Crystal record: K2Zn3P2Cl2 (Ima2)

This crystal was modelled from K2Zn3P2Br2 (Ima2; itself made from K2Zn3Se4 by substitution) by replacing Br by Cl.

How was it computed?
PBE: plane-wave DFT (Quantum ESPRESSO), gave the structure
PBE0@PBE: hybrid DFT (GPAW), at the PBE geometry

Computing times, on virtual CPUs of a shared server
Method | k-points | One run
PBE (Quantum ESPRESSO) | 4×4×4 | 5 min on 16 CPUs
PBE0@PBE (GPAW) | 2×2×2 | not given
One run is the wall time to compute the 18-atom cell from scratch, at fixed geometry with those k-points, plus any analysis of its bands, orbitals and charges, which differs between methods.

The formation energy's elemental references include orthorhombic P.

Where are the atoms?
The crystal is orthorhombic, Ima2 (No. 46), with a = 14.038 Å, b = 10.811 Å, c = 6.653 Å. Its sites are P 8c (0.1117, 0.1431, 0.027); K 4b (1/4, 0.6285, 0.476), 4b (1/4, 0.1043, 0.469); Zn 4a (0, 0, 0.055), 8c (0.0355, 0.2803, 0.244); Cl 8c (0.1132, 0.6414, 0.104).

What does the calculation predict?
Property | Method and value
Band gap (eV) | PBE gives 2.22, PBE0@PBE gives 3.72
Formation energy (eV/atom) | PBE gives −0.803
Volume per atom (Å³) | PBE gives 28.05

In PBE the gap is nearly direct; the valence edge is mainly P p. The machine-learned potential PET-OMAD-S has no result, as it relaxes the crystal to another structure.